Relaxed structures: SnGeSeTe

A uniaxial stress strained a sheet of SnGeSeTe along a shortest lattice vector. Positive strain is tensile. The atoms and the rest of the lattice relaxed, so that the only stress is the imposed one.

A sheet of SnGeSeTe, relaxed in rev-vdW-DF2 (VASP):
8
Lattice="0 -4.5943 0 4.1971 0 0 0 0 21.9681" pbc="T T F"
Sn 2.099 -2.05 6.656
Te 0 -4.553 7.019
Te 2.099 -2.3 9.59
Ge 0 -4.181 9.761
Sn 2.099 -0.389 12.654
Se 0 -2.288 12.89
Se 2.099 -4.449 15.342
Ge 0 -2.761 15.394

A sheet of SnGeSeTe, +1% uniaxial strain along a shortest lattice vector, relaxed in rev-vdW-DF2 (VASP):
8
Lattice="0 -4.5576 0 4.2393 0 0 0 0 21.9681" pbc="T T F"
Sn 2.12 -2.04 6.665
Te 0 -4.513 7.007
Te 2.12 -2.279 9.598
Ge 0 -4.153 9.749
Sn 2.12 -0.377 12.665
Se 0 -2.272 12.885
Se 2.12 -4.417 15.351
Ge 0 -2.737 15.387

A sheet of SnGeSeTe, +2% uniaxial strain along a shortest lattice vector, relaxed in rev-vdW-DF2 (VASP):
8
Lattice="0 -4.5223 0 4.2813 0 0 0 0 21.9681" pbc="T T F"
Sn 2.141 -2.034 6.674
Te 0 -4.478 6.996
Te 2.141 -2.26 9.605
Ge 0 -4.127 9.737
Sn 2.141 -0.363 12.675
Se 0 -2.255 12.878
Se 2.141 -4.384 15.36
Ge 0 -2.712 15.379

A sheet of SnGeSeTe, +3% uniaxial strain along a shortest lattice vector, relaxed in rev-vdW-DF2 (VASP):
8
Lattice="0 -4.4773 0 4.3233 0 0 0 0 21.9681" pbc="T T F"
Sn 2.162 -2.048 6.746
Te 0 -4.441 6.846
Ge 0 -4.138 9.595
Te 2.162 -2.262 9.666
Sn 2.162 -0.319 12.726
Se 0 -2.215 12.909
Se 2.162 -4.315 15.406
Ge 0 -2.649 15.412

A sheet of SnGeSeTe, +3% uniaxial strain along a shortest lattice vector, other dimensions held, relaxed in rev-vdW-DF2 (VASP):
8
Lattice="0 -4.594 0 4.3233 0 0 0 0 21.9681" pbc="T T F"
Sn 2.162 -2.049 6.724
Te 0 -4.565 6.959
Te 2.162 -2.333 9.638
Ge 0 -4.196 9.7
Sn 2.162 -0.387 12.68
Se 0 -2.266 12.883
Se 2.162 -4.416 15.348
Ge 0 -2.759 15.374
